Relaxed structures: WMo2SSe5

In WMo2SSe5, a fraction x of the Se atoms was replaced by Te. Every composition used one cell of 9 atoms with 5 of these sites, and the atoms and the lattice relaxed.

WMo2SSe5 (Cm), relaxed in rVV10 (our DFT code):
{"group": "Cm", "cell": {"a": 17.324, "b": 3.334, "c": 6.785, "beta": 106.36}, "sites": [["Mo", "2a", 0.1126, 0, 0.0017], ["Mo", "2a", 0.4446, 0, 0.0043], ["S", "2a", 0.2487, 0, 0.2366], ["Se", "2a", 0.0271, 0.5, 0.7441], ["Se", "2a", 0.0858, 0.5, 0.2625], ["Se", "2a", 0.1939, 0, 0.7373], ["Se", "2a", 0.3602, 0.5, 0.7436], ["Se", "2a", 0.4166, 0.5, 0.2645], ["W", "2a", 0.277, 0.5, 0.0024]]}

WMo2SSe5 (Cm), relaxed in optB86b-vdW (VASP):
{"group": "Cm", "cell": {"a": 17.038, "b": 3.279, "c": 6.755, "beta": 106.19}, "sites": [["Mo", "2a", 0.0553, 0.5, 0.9958], ["Mo", "2a", 0.3875, 0.5, 0.9983], ["S", "2a", 0.2514, 0.5, 0.7633], ["Se", "2a", 0.0833, 0, 0.7364], ["Se", "2a", 0.1397, 0, 0.2558], ["Se", "2a", 0.3063, 0.5, 0.2619], ["Se", "2a", 0.4143, 0, 0.7382], ["Se", "2a", 0.4729, 0, 0.2555], ["W", "2a", 0.223, 0, 0.9977]]}

WMo2SSe5 (Cm), relaxed in BEEF-vdW (VASP):
{"group": "Cm", "cell": {"a": 17.193, "b": 3.309, "c": 7.205, "beta": 105.29}, "sites": [["Mo", "2a", 0.1125, 0, 0.0016], ["Mo", "2a", 0.4448, 0, 0.0048], ["S", "2a", 0.2469, 0, 0.2193], ["Se", "2a", 0.0288, 0.5, 0.7615], ["Se", "2a", 0.084, 0.5, 0.2452], ["Se", "2a", 0.1954, 0, 0.7546], ["Se", "2a", 0.3625, 0.5, 0.7616], ["Se", "2a", 0.4145, 0.5, 0.2469], ["W", "2a", 0.2769, 0.5, 0.0014]]}

WMo2SSe5 (Cm), relaxed in r2SCAN+rVV10+SOC (our DFT code):
{"group": "Cm", "cell": {"a": 17.061, "b": 3.283, "c": 6.782, "beta": 106.14}, "sites": [["Mo", "2a", 0.0554, 0.5, 0.9958], ["Mo", "2a", 0.3875, 0.5, 0.9984], ["S", "2a", 0.2516, 0.5, 0.7669], ["Se", "2a", 0.0839, 0, 0.7404], ["Se", "2a", 0.1393, 0, 0.2519], ["Se", "2a", 0.3057, 0.5, 0.2579], ["Se", "2a", 0.4147, 0, 0.7421], ["Se", "2a", 0.4725, 0, 0.2517], ["W", "2a", 0.2229, 0, 0.9981]]}

WMo2SSe5 (Cm), relaxed in rev-vdW-DF2 (CP2K):
{"group": "Cm", "cell": {"a": 17.147, "b": 3.299, "c": 6.811, "beta": 106.1}, "sites": [["Mo", "2a", 0.1126, 0, 0.0016], ["Mo", "2a", 0.4446, 0, 0.0044], ["S", "2a", 0.2486, 0, 0.2342], ["Se", "2a", 0.0272, 0.5, 0.7455], ["Se", "2a", 0.0856, 0.5, 0.261], ["Se", "2a", 0.1943, 0, 0.7397], ["Se", "2a", 0.3602, 0.5, 0.7455], ["Se", "2a", 0.4161, 0.5, 0.2627], ["W", "2a", 0.277, 0.5, 0.0024]]}

WMo2STe2Se3 (Cm), relaxed in rVV10 (our DFT code):
{"group": "Cm", "cell": {"a": 17.665, "b": 3.412, "c": 7.079, "beta": 106.53}, "sites": [["Mo", "2a", 0.0558, 0.5, 0.9964], ["Mo", "2a", 0.3852, 0.5, 0.9946], ["S", "2a", 0.25, 0.5, 0.7764], ["Se", "2a", 0.0866, 0, 0.7551], ["Se", "2a", 0.307, 0.5, 0.2499], ["Se", "2a", 0.47, 0, 0.2354], ["Te", "2a", 0.1434, 0, 0.2807], ["Te", "2a", 0.4108, 0, 0.7138], ["W", "2a", 0.2249, 0, 0.0007]]}

WMo2STe2Se3 (Cm), relaxed in BEEF-vdW (VASP):
{"group": "Cm", "cell": {"a": 17.529, "b": 3.385, "c": 7.443, "beta": 105.66}, "sites": [["Mo", "2a", 0.1149, 0, 0.0063], ["Mo", "2a", 0.4445, 0, 0.0042], ["S", "2a", 0.2489, 0, 0.2093], ["Se", "2a", 0.0318, 0.5, 0.7793], ["Se", "2a", 0.1936, 0, 0.7629], ["Se", "2a", 0.4113, 0.5, 0.2303], ["Te", "2a", 0.0877, 0.5, 0.2712], ["Te", "2a", 0.3589, 0.5, 0.7362], ["W", "2a", 0.2748, 0.5, 0.9973]]}

WMo2STe3Se2 (Cm), relaxed in rVV10 (our DFT code):
{"group": "Cm", "cell": {"a": 17.809, "b": 3.45, "c": 7.187, "beta": 102.71}, "sites": [["Mo", "2a", 0.1121, 0, 0.992], ["Mo", "2a", 0.4445, 0, 0.0076], ["S", "2a", 0.2402, 0, 0.202], ["Se", "2a", 0.0317, 0.5, 0.7654], ["Se", "2a", 0.3698, 0.5, 0.7717], ["Te", "2a", 0.0836, 0.5, 0.2673], ["Te", "2a", 0.1989, 0, 0.7169], ["Te", "2a", 0.4094, 0.5, 0.2779], ["W", "2a", 0.2762, 0.5, 0.9962]]}

WMo2STe3Se2 (Cm), relaxed in optB86b-vdW (VASP):
{"group": "Cm", "cell": {"a": 17.499, "b": 3.391, "c": 7.159, "beta": 102.85}, "sites": [["Mo", "2a", 0.112, 0, 0.9925], ["Mo", "2a", 0.4446, 0, 0.0068], ["S", "2a", 0.2406, 0, 0.2033], ["Se", "2a", 0.0314, 0.5, 0.7654], ["Se", "2a", 0.3693, 0.5, 0.7713], ["Te", "2a", 0.084, 0.5, 0.2668], ["Te", "2a", 0.1981, 0, 0.7184], ["Te", "2a", 0.4101, 0.5, 0.2762], ["W", "2a", 0.2761, 0.5, 0.9964]]}

WMo2STe3Se2 (Cm), relaxed in BEEF-vdW (VASP):
{"group": "Cm", "cell": {"a": 17.661, "b": 3.424, "c": 7.535, "beta": 101.37}, "sites": [["Mo", "2a", 0.0553, 0.5, 0.9915], ["Mo", "2a", 0.3879, 0.5, 0.0064], ["S", "2a", 0.2615, 0.5, 0.8107], ["Se", "2a", 0.1274, 0, 0.2155], ["Se", "2a", 0.4659, 0, 0.2205], ["Te", "2a", 0.0938, 0, 0.7384], ["Te", "2a", 0.2996, 0.5, 0.2685], ["Te", "2a", 0.4185, 0, 0.7457], ["W", "2a", 0.224, 0, 0.0057]]}

WMo2STe3Se2 (Cm), relaxed in r2SCAN+rVV10+SOC (our DFT code):
{"group": "Cm", "cell": {"a": 17.541, "b": 3.396, "c": 7.206, "beta": 102.75}, "sites": [["Mo", "2a", 0.112, 0, 0.9927], ["Mo", "2a", 0.4446, 0, 0.0073], ["S", "2a", 0.2404, 0, 0.1985], ["Se", "2a", 0.0318, 0.5, 0.77], ["Se", "2a", 0.3699, 0.5, 0.7758], ["Te", "2a", 0.0836, 0.5, 0.2629], ["Te", "2a", 0.1985, 0, 0.7222], ["Te", "2a", 0.4094, 0.5, 0.272], ["W", "2a", 0.2762, 0.5, 0.9954]]}

WMo2STe3Se2 (Cm), relaxed in rev-vdW-DF2 (CP2K):
{"group": "Cm", "cell": {"a": 17.654, "b": 3.428, "c": 7.234, "beta": 102.13}, "sites": [["Mo", "2a", 0.0554, 0.5, 0.9911], ["Mo", "2a", 0.388, 0.5, 0.0085], ["S", "2a", 0.2604, 0.5, 0.803], ["Se", "2a", 0.1289, 0, 0.2241], ["Se", "2a", 0.4678, 0, 0.2317], ["Te", "2a", 0.0923, 0, 0.7236], ["Te", "2a", 0.3003, 0.5, 0.2821], ["Te", "2a", 0.4165, 0, 0.7341], ["W", "2a", 0.224, 0, 0.0049]]}

WMo2STe4Se (Cm), relaxed in rVV10 (our DFT code):
{"group": "Cm", "cell": {"a": 18.054, "b": 3.493, "c": 7.32, "beta": 105.21}, "sites": [["Mo", "2a", 0.1131, 0, 0.0007], ["Mo", "2a", 0.4471, 0, 0.0069], ["S", "2a", 0.2441, 0, 0.2065], ["Se", "2a", 0.0317, 0.5, 0.7737], ["Te", "2a", 0.0881, 0.5, 0.2703], ["Te", "2a", 0.1921, 0, 0.7269], ["Te", "2a", 0.3624, 0.5, 0.7438], ["Te", "2a", 0.4139, 0.5, 0.2677], ["W", "2a", 0.2738, 0.5, 0.0004]]}

WMo2STe4Se (Cm), relaxed in BEEF-vdW (VASP):
{"group": "Cm", "cell": {"a": 17.897, "b": 3.464, "c": 7.705, "beta": 104.31}, "sites": [["Mo", "2a", 0.1131, 0, 0.0014], ["Mo", "2a", 0.4472, 0, 0.0089], ["S", "2a", 0.2431, 0, 0.1918], ["Se", "2a", 0.033, 0.5, 0.7885], ["Te", "2a", 0.0872, 0.5, 0.2565], ["Te", "2a", 0.1926, 0, 0.7407], ["Te", "2a", 0.3652, 0.5, 0.7595], ["Te", "2a", 0.4113, 0.5, 0.2524], ["W", "2a", 0.2736, 0.5, 0.9973]]}

WMo2STe5 (Cm), relaxed in rVV10 (our DFT code):
{"group": "Cm", "cell": {"a": 18.335, "b": 3.533, "c": 7.364, "beta": 105.45}, "sites": [["Mo", "2a", 0.116, 0, 0.0035], ["Mo", "2a", 0.4451, 0, 0.0108], ["S", "2a", 0.2453, 0, 0.2095], ["Te", "2a", 0.0286, 0.5, 0.7496], ["Te", "2a", 0.0877, 0.5, 0.2645], ["Te", "2a", 0.195, 0, 0.7329], ["Te", "2a", 0.3609, 0.5, 0.7514], ["Te", "2a", 0.4134, 0.5, 0.269], ["W", "2a", 0.2742, 0.5, 0.0057]]}

WMo2STe5 (Cm), relaxed in optB86b-vdW (VASP):
{"group": "Cm", "cell": {"a": 17.996, "b": 3.47, "c": 7.319, "beta": 105.4}, "sites": [["Mo", "2a", 0.0548, 0.5, 0.9896], ["Mo", "2a", 0.3842, 0.5, 0.9964], ["S", "2a", 0.2546, 0.5, 0.7895], ["Te", "2a", 0.0862, 0, 0.7314], ["Te", "2a", 0.1391, 0, 0.249], ["Te", "2a", 0.3053, 0.5, 0.2663], ["Te", "2a", 0.4121, 0, 0.7355], ["Te", "2a", 0.4716, 0, 0.2511], ["W", "2a", 0.2256, 0, 0.9943]]}

WMo2STe5 (Cm), relaxed in BEEF-vdW (VASP):
{"group": "Cm", "cell": {"a": 18.169, "b": 3.503, "c": 7.664, "beta": 104.78}, "sites": [["Mo", "2a", 0.1157, 0, 0.0035], ["Mo", "2a", 0.4453, 0, 0.0115], ["S", "2a", 0.2444, 0, 0.198], ["Te", "2a", 0.0296, 0.5, 0.7611], ["Te", "2a", 0.0868, 0.5, 0.2534], ["Te", "2a", 0.1955, 0, 0.7448], ["Te", "2a", 0.3628, 0.5, 0.7635], ["Te", "2a", 0.412, 0.5, 0.2572], ["W", "2a", 0.2743, 0.5, 0.0039]]}
